Computed properties of Pt2TeSe6 (P-31m)

Pt2TeSe6 was modelled from Pd2TeSe6 (P-31m) by replacing Pd by Pt.

How was it computed?
We optimised the atoms and lattice with plane-wave PBEsol in our DFT code, keeping the symmetry. For comparison we relaxed it with TM (VASP) and AM05 (VASP).

Computing times, on virtual CPUs of a shared AMD EPYC server
Method | k-points | One run
PBEsol (our DFT code) | 5×5×6 | 25 s on 1 CPU
AM05 (VASP) | 5×5×6 | not given
TM (VASP) | 5×5×6 | not given
One run is the wall time to compute the 9-atom cell from scratch, at fixed geometry with those k-points, plus any analysis of its bands, orbitals and charges, which differs between methods.

TM is Tao and Mo's meta-GGA, which comes from an expansion of the density matrix. A review of the runs doubts the volume per atom from TM (VASP), as this method may have relaxed the cell to another structure than the given one.

Where are the atoms?
{"space_group": "P-31m (No. 162)", "abc_angstrom": [6.652, 6.652, 5.022], "angles": [90, 90, 120], "sites": [["Se", "6k", 0, 0.3607, 0.2782], ["Pt", "2c", 0.3333, 0.6667, 0], ["Te", "1a", 0, 0, 0]]}

Te has 6 Se at 2.78 Å; Pt has 6 Se at 2.55 Å.

What does the calculation predict?
Property | Method and value
Formation energy (eV/atom) | PBEsol gives −0.238, TM gives −0.203, AM05 gives −0.224
Volume per atom (Å³) | PBEsol gives 21.38, TM gives 23.62, AM05 gives 21.91
Bulk modulus (GPa) | PBEsol gives 58
Shear modulus (GPa) | PBEsol gives 27
Debye temperature from elasticity (K) | PBEsol gives 212
Highest TO phonon at Γ (cm⁻¹) | PBEsol gives 199

It has no band gap in PBEsol. Local-orbital optB88-vdW in the program CP2K disagrees on the bulk modulus, giving 33 GPa. r2SCAN in our DFT code has no result, as it relaxes the crystal to another structure. The hybrid HSE06 in our DFT code has no result, as it relaxes the crystal to another structure.

What is known of its stability?
At 0 K, PBEsol finds no imaginary vibration at the zone centre.